Relaxed structures: ZrTa3Nb4N8

Hydrostatic pressure was applied to ZrTa3Nb4N8. The atoms and the lattice relaxed at each pressure.

ZrTa3Nb4N8 (P3m1), relaxed in r2SCAN (VASP):
{"group": "P3m1", "cell": {"a": 2.984, "c": 22.399}, "sites": [["N", "1b", "1/3", "2/3", 0.1255], ["N", "1b", "1/3", "2/3", 0.2499], ["N", "1b", "1/3", "2/3", 0.3743], ["N", "1b", "1/3", "2/3", 0.4992], ["N", "1b", "1/3", "2/3", 0.6216], ["N", "1b", "1/3", "2/3", 0.7534], ["N", "1b", "1/3", "2/3", 0.8761], ["N", "1b", "1/3", "2/3", 0.9999], ["Nb", "1a", 0, 0, 0.4374], ["Nb", "1c", "2/3", "1/3", 0.0626], ["Nb", "1c", "2/3", "1/3", 0.562], ["Nb", "1c", "2/3", "1/3", 0.8128], ["Ta", "1a", 0, 0, 0.1873], ["Ta", "1a", 0, 0, 0.9379], ["Ta", "1c", "2/3", "1/3", 0.3127], ["Zr", "1a", 0, 0, 0.6873]]}

ZrTa3Nb4N8 (P3m1), at 3 GPa, relaxed in r2SCAN (VASP):
{"group": "P3m1", "cell": {"a": 2.975, "c": 22.331}, "sites": [["N", "1b", "1/3", "2/3", 0.1255], ["N", "1b", "1/3", "2/3", 0.2499], ["N", "1b", "1/3", "2/3", 0.3743], ["N", "1b", "1/3", "2/3", 0.4992], ["N", "1b", "1/3", "2/3", 0.6216], ["N", "1b", "1/3", "2/3", 0.7534], ["N", "1b", "1/3", "2/3", 0.8761], ["N", "1b", "1/3", "2/3", 0.9999], ["Nb", "1a", 0, 0, 0.4374], ["Nb", "1c", "2/3", "1/3", 0.0626], ["Nb", "1c", "2/3", "1/3", 0.562], ["Nb", "1c", "2/3", "1/3", 0.8128], ["Ta", "1a", 0, 0, 0.1873], ["Ta", "1a", 0, 0, 0.9379], ["Ta", "1c", "2/3", "1/3", 0.3127], ["Zr", "1a", 0, 0, 0.6873]]}

ZrTa3Nb4N8 (P3m1), at 3 GPa, relaxed in PBE (VASP):
{"group": "P3m1", "cell": {"a": 2.989, "c": 22.289}, "sites": [["N", "1b", "1/3", "2/3", 0], ["N", "1b", "1/3", "2/3", 0.1255], ["N", "1b", "1/3", "2/3", 0.2499], ["N", "1b", "1/3", "2/3", 0.3745], ["N", "1b", "1/3", "2/3", 0.4992], ["N", "1b", "1/3", "2/3", 0.6215], ["N", "1b", "1/3", "2/3", 0.7534], ["N", "1b", "1/3", "2/3", 0.8761], ["Nb", "1a", 0, 0, 0.4375], ["Nb", "1c", "2/3", "1/3", 0.0626], ["Nb", "1c", "2/3", "1/3", 0.5619], ["Nb", "1c", "2/3", "1/3", 0.8128], ["Ta", "1a", 0, 0, 0.1873], ["Ta", "1a", 0, 0, 0.9379], ["Ta", "1c", "2/3", "1/3", 0.3127], ["Zr", "1a", 0, 0, 0.6873]]}

ZrTa3Nb4N8 (P3m1), at 6 GPa, relaxed in r2SCAN (VASP):
{"group": "P3m1", "cell": {"a": 2.967, "c": 22.266}, "sites": [["N", "1b", "1/3", "2/3", 0.1255], ["N", "1b", "1/3", "2/3", 0.2499], ["N", "1b", "1/3", "2/3", 0.3744], ["N", "1b", "1/3", "2/3", 0.4992], ["N", "1b", "1/3", "2/3", 0.6216], ["N", "1b", "1/3", "2/3", 0.7533], ["N", "1b", "1/3", "2/3", 0.8761], ["N", "1b", "1/3", "2/3", 0.9999], ["Nb", "1a", 0, 0, 0.4374], ["Nb", "1c", "2/3", "1/3", 0.0626], ["Nb", "1c", "2/3", "1/3", 0.562], ["Nb", "1c", "2/3", "1/3", 0.8128], ["Ta", "1a", 0, 0, 0.1873], ["Ta", "1a", 0, 0, 0.9379], ["Ta", "1c", "2/3", "1/3", 0.3127], ["Zr", "1a", 0, 0, 0.6873]]}

ZrTa3Nb4N8 (P3m1), at 6 GPa, relaxed in PBE (VASP):
{"group": "P3m1", "cell": {"a": 2.98, "c": 22.221}, "sites": [["N", "1b", "1/3", "2/3", 0], ["N", "1b", "1/3", "2/3", 0.1254], ["N", "1b", "1/3", "2/3", 0.2499], ["N", "1b", "1/3", "2/3", 0.3745], ["N", "1b", "1/3", "2/3", 0.4992], ["N", "1b", "1/3", "2/3", 0.6215], ["N", "1b", "1/3", "2/3", 0.7533], ["N", "1b", "1/3", "2/3", 0.8761], ["Nb", "1a", 0, 0, 0.4375], ["Nb", "1c", "2/3", "1/3", 0.0626], ["Nb", "1c", "2/3", "1/3", 0.5619], ["Nb", "1c", "2/3", "1/3", 0.8128], ["Ta", "1a", 0, 0, 0.1873], ["Ta", "1a", 0, 0, 0.9379], ["Ta", "1c", "2/3", "1/3", 0.3127], ["Zr", "1a", 0, 0, 0.6873]]}

ZrTa3Nb4N8 (P3m1), at 9 GPa, relaxed in r2SCAN (VASP):
{"group": "P3m1", "cell": {"a": 2.959, "c": 22.203}, "sites": [["N", "1b", "1/3", "2/3", 0.1255], ["N", "1b", "1/3", "2/3", 0.2499], ["N", "1b", "1/3", "2/3", 0.3744], ["N", "1b", "1/3", "2/3", 0.4992], ["N", "1b", "1/3", "2/3", 0.6217], ["N", "1b", "1/3", "2/3", 0.7533], ["N", "1b", "1/3", "2/3", 0.8761], ["N", "1b", "1/3", "2/3", 0.9999], ["Nb", "1a", 0, 0, 0.4374], ["Nb", "1c", "2/3", "1/3", 0.0626], ["Nb", "1c", "2/3", "1/3", 0.562], ["Nb", "1c", "2/3", "1/3", 0.8128], ["Ta", "1a", 0, 0, 0.1873], ["Ta", "1a", 0, 0, 0.9379], ["Ta", "1c", "2/3", "1/3", 0.3127], ["Zr", "1a", 0, 0, 0.6873]]}

ZrTa3Nb4N8 (P3m1), at 9 GPa, relaxed in PBE (VASP):
{"group": "P3m1", "cell": {"a": 2.971, "c": 22.157}, "sites": [["N", "1b", "1/3", "2/3", 0.0001], ["N", "1b", "1/3", "2/3", 0.1254], ["N", "1b", "1/3", "2/3", 0.2499], ["N", "1b", "1/3", "2/3", 0.3745], ["N", "1b", "1/3", "2/3", 0.4992], ["N", "1b", "1/3", "2/3", 0.6216], ["N", "1b", "1/3", "2/3", 0.7533], ["N", "1b", "1/3", "2/3", 0.8761], ["Nb", "1a", 0, 0, 0.4375], ["Nb", "1c", "2/3", "1/3", 0.0626], ["Nb", "1c", "2/3", "1/3", 0.5619], ["Nb", "1c", "2/3", "1/3", 0.8128], ["Ta", "1a", 0, 0, 0.1873], ["Ta", "1a", 0, 0, 0.9379], ["Ta", "1c", "2/3", "1/3", 0.3127], ["Zr", "1a", 0, 0, 0.6873]]}

ZrTa3Nb4N8 (P3m1), at 12 GPa, relaxed in r2SCAN (VASP):
{"group": "P3m1", "cell": {"a": 2.951, "c": 22.142}, "sites": [["N", "1b", "1/3", "2/3", 0.1255], ["N", "1b", "1/3", "2/3", 0.2499], ["N", "1b", "1/3", "2/3", 0.3744], ["N", "1b", "1/3", "2/3", 0.4992], ["N", "1b", "1/3", "2/3", 0.6217], ["N", "1b", "1/3", "2/3", 0.7533], ["N", "1b", "1/3", "2/3", 0.876], ["N", "1b", "1/3", "2/3", 0], ["Nb", "1a", 0, 0, 0.4374], ["Nb", "1c", "2/3", "1/3", 0.0626], ["Nb", "1c", "2/3", "1/3", 0.562], ["Nb", "1c", "2/3", "1/3", 0.8128], ["Ta", "1a", 0, 0, 0.1873], ["Ta", "1a", 0, 0, 0.9379], ["Ta", "1c", "2/3", "1/3", 0.3127], ["Zr", "1a", 0, 0, 0.6873]]}

ZrTa3Nb4N8 (P3m1), at 12 GPa, relaxed in PBE (VASP):
{"group": "P3m1", "cell": {"a": 2.963, "c": 22.095}, "sites": [["N", "1b", "1/3", "2/3", 0.0001], ["N", "1b", "1/3", "2/3", 0.1254], ["N", "1b", "1/3", "2/3", 0.2499], ["N", "1b", "1/3", "2/3", 0.3745], ["N", "1b", "1/3", "2/3", 0.4992], ["N", "1b", "1/3", "2/3", 0.6216], ["N", "1b", "1/3", "2/3", 0.7532], ["N", "1b", "1/3", "2/3", 0.876], ["Nb", "1a", 0, 0, 0.4375], ["Nb", "1c", "2/3", "1/3", 0.0626], ["Nb", "1c", "2/3", "1/3", 0.5619], ["Nb", "1c", "2/3", "1/3", 0.8128], ["Ta", "1a", 0, 0, 0.1873], ["Ta", "1a", 0, 0, 0.9379], ["Ta", "1c", "2/3", "1/3", 0.3127], ["Zr", "1a", 0, 0, 0.6873]]}
